Relaxed structures: YVO4

The amount of Ir in YVO4 was varied, by putting it in place of one V atom in cells of 36 and 24 atoms. In each cell the atoms and the lattice relaxed.

YVO4 (I41/amd), relaxed in r2SCAN+D3(BJ) (our DFT code):
{"group": "I4_1/amd", "origin": 2, "cell": {"a": 7.106, "c": 6.273}, "sites": [["O", "16h", 0, 0.0656, 0.7013], ["V", "4a", 0, 0.25, 0.875], ["Y", "4b", 0, 0.25, 0.375]]}

YVO4 (I41/amd), relaxed in mBEEF (VASP):
{"group": "I4_1/amd", "origin": 2, "cell": {"a": 7.149, "c": 6.307}, "sites": [["O", "16h", 0, 0.0663, 0.7022], ["V", "4a", 0, 0.25, 0.875], ["Y", "4b", 0, 0.25, 0.375]]}

Ir substituting for V in YVO4 (I41/amd), 16.7% Ir, relaxed in HSE06 (our DFT code):
{"group": "I-4m2", "cell": {"a": 7.136, "c": 18.974}, "sites": [["Ir", "2c", 0, 0.5, 0.25], ["O", "8i", 0, 0.1816, 0.1084], ["O", "8i", 0, 0.1819, 0.776], ["O", "8i", 0, 0.1825, 0.4431], ["O", "8i", 0, 0.3166, 0.3172], ["O", "8i", 0, 0.3171, 0.9728], ["O", "8i", 0, 0.3175, 0.6416], ["V", "2b", 0, 0, 0.5], ["V", "4e", 0, 0, 0.1659], ["V", "4f", 0, 0.5, 0.5845], ["Y", "2a", 0, 0, 0], ["Y", "2d", 0, 0.5, 0.75], ["Y", "4e", 0, 0, 0.334], ["Y", "4f", 0, 0.5, 0.0795]]}

Ir substituting for V in YVO4 (I41/amd), 16.7% Ir, relaxed in PBEsol (our DFT code):
{"group": "I-4m2", "cell": {"a": 7.117, "c": 18.911}, "sites": [["Ir", "2b", 0, 0, 0.5], ["O", "8i", 0, 0.1835, 0.5683], ["O", "8i", 0, 0.1842, 0.8924], ["O", "8i", 0, 0.1846, 0.2232], ["O", "8i", 0, 0.3161, 0.6923], ["O", "8i", 0, 0.3166, 0.0253], ["O", "8i", 0, 0.3167, 0.3576], ["V", "2d", 0, 0.5, 0.75], ["V", "4e", 0, 0, 0.1653], ["V", "4f", 0, 0.5, 0.0842], ["Y", "2a", 0, 0, 0], ["Y", "2c", 0, 0.5, 0.25], ["Y", "4e", 0, 0, 0.3291], ["Y", "4f", 0, 0.5, 0.5836]]}

Ir substituting for V in YVO4 (I41/amd), 16.7% Ir, relaxed in r2SCAN (our DFT code):
{"group": "I-4m2", "cell": {"a": 7.138, "c": 19.046}, "sites": [["Ir", "2b", 0, 0, 0.5], ["O", "8i", 0, 0.1836, 0.8919], ["O", "8i", 0, 0.1837, 0.5676], ["O", "8i", 0, 0.184, 0.223], ["O", "8i", 0, 0.3165, 0.6928], ["O", "8i", 0, 0.3171, 0.0257], ["O", "8i", 0, 0.3173, 0.3581], ["V", "2d", 0, 0.5, 0.75], ["V", "4e", 0, 0, 0.1654], ["V", "4f", 0, 0.5, 0.0841], ["Y", "2a", 0, 0, 0], ["Y", "2c", 0, 0.5, 0.25], ["Y", "4e", 0, 0, 0.3293], ["Y", "4f", 0, 0.5, 0.5838]]}

Ir substituting for V in YVO4 (I41/amd), 16.7% Ir, relaxed in r2SCAN+D3(BJ) (our DFT code):
{"group": "I-4m2", "cell": {"a": 7.116, "c": 19.012}, "sites": [["Ir", "2b", 0, 0, 0.5], ["O", "8i", 0, 0.1839, 0.892], ["O", "8i", 0, 0.184, 0.5677], ["O", "8i", 0, 0.1844, 0.223], ["O", "8i", 0, 0.3162, 0.6928], ["O", "8i", 0, 0.3168, 0.0256], ["O", "8i", 0, 0.3169, 0.3581], ["V", "2d", 0, 0.5, 0.75], ["V", "4e", 0, 0, 0.1654], ["V", "4f", 0, 0.5, 0.0841], ["Y", "2a", 0, 0, 0], ["Y", "2c", 0, 0.5, 0.25], ["Y", "4e", 0, 0, 0.3293], ["Y", "4f", 0, 0.5, 0.5838]]}

Ir substituting for V in YVO4 (I41/amd), 16.7% Ir, relaxed in mBEEF (VASP):
{"group": "I-4m2", "cell": {"a": 7.169, "c": 19.082}, "sites": [["Ir", "2c", 0, 0.5, 0.25], ["O", "8i", 0, 0.1823, 0.1081], ["O", "8i", 0, 0.1825, 0.7761], ["O", "8i", 0, 0.1832, 0.4431], ["O", "8i", 0, 0.316, 0.3173], ["O", "8i", 0, 0.3167, 0.9727], ["O", "8i", 0, 0.3168, 0.6417], ["V", "2b", 0, 0, 0.5], ["V", "4e", 0, 0, 0.1657], ["V", "4f", 0, 0.5, 0.5847], ["Y", "2a", 0, 0, 0], ["Y", "2d", 0, 0.5, 0.75], ["Y", "4e", 0, 0, 0.3338], ["Y", "4f", 0, 0.5, 0.0794]]}

Ir substituting for V in YVO4 (I41/amd), 25% Ir, relaxed in HSE06 (our DFT code):
{"group": "P-4m2", "cell": {"a": 7.142, "c": 6.359}, "sites": [["Ir", "1d", 0, 0, 0.5], ["O", "4j", 0, 0.1849, 0.6988], ["O", "4j", 0, 0.3188, 0.0839], ["O", "4k", 0.1822, 0.5, 0.4279], ["O", "4k", 0.3176, 0.5, 0.8286], ["V", "1b", 0.5, 0.5, 0], ["V", "2g", 0, 0.5, 0.255], ["Y", "1a", 0, 0, 0], ["Y", "1c", 0.5, 0.5, 0.5], ["Y", "2g", 0, 0.5, 0.7567]]}

Ir substituting for V in YVO4 (I41/amd), 25% Ir, relaxed in PBEsol (our DFT code):
{"group": "P-4m2", "cell": {"a": 7.121, "c": 6.34}, "sites": [["Ir", "1d", 0, 0, 0.5], ["O", "4j", 0, 0.1851, 0.7019], ["O", "4j", 0, 0.3173, 0.0808], ["O", "4k", 0.1837, 0.5, 0.4296], ["O", "4k", 0.3161, 0.5, 0.8266], ["V", "1b", 0.5, 0.5, 0], ["V", "2g", 0, 0.5, 0.2543], ["Y", "1a", 0, 0, 0], ["Y", "1c", 0.5, 0.5, 0.5], ["Y", "2g", 0, 0.5, 0.7556]]}

Ir substituting for V in YVO4 (I41/amd), 25% Ir, relaxed in r2SCAN (our DFT code):
{"group": "P-4m2", "cell": {"a": 7.143, "c": 6.384}, "sites": [["Ir", "1d", 0, 0, 0.5], ["O", "4j", 0, 0.1853, 0.7001], ["O", "4j", 0, 0.3177, 0.0826], ["O", "4k", 0.1832, 0.5, 0.4285], ["O", "4k", 0.3166, 0.5, 0.8278], ["V", "1b", 0.5, 0.5, 0], ["V", "2g", 0, 0.5, 0.2547], ["Y", "1a", 0, 0, 0], ["Y", "1c", 0.5, 0.5, 0.5], ["Y", "2g", 0, 0.5, 0.7562]]}

Ir substituting for V in YVO4 (I41/amd), 25% Ir, relaxed in r2SCAN+D3(BJ) (our DFT code):
{"group": "P-4m2", "cell": {"a": 7.121, "c": 6.373}, "sites": [["Ir", "1d", 0, 0, 0.5], ["O", "4j", 0, 0.1856, 0.7002], ["O", "4j", 0, 0.3174, 0.0825], ["O", "4k", 0.1835, 0.5, 0.4287], ["O", "4k", 0.3163, 0.5, 0.8277], ["V", "1b", 0.5, 0.5, 0], ["V", "2g", 0, 0.5, 0.2547], ["Y", "1a", 0, 0, 0], ["Y", "1c", 0.5, 0.5, 0.5], ["Y", "2g", 0, 0.5, 0.7562]]}

Ir substituting for V in YVO4 (I41/amd), 25% Ir, relaxed in mBEEF (VASP):
{"group": "P-4m2", "cell": {"a": 7.173, "c": 6.4}, "sites": [["Ir", "1d", 0, 0, 0.5], ["O", "4j", 0, 0.1853, 0.6993], ["O", "4j", 0, 0.3184, 0.0847], ["O", "4k", 0.183, 0.5, 0.4287], ["O", "4k", 0.3168, 0.5, 0.8289], ["V", "1b", 0.5, 0.5, 0], ["V", "2g", 0, 0.5, 0.2563], ["Y", "1a", 0, 0, 0], ["Y", "1c", 0.5, 0.5, 0.5], ["Y", "2g", 0, 0.5, 0.7577]]}
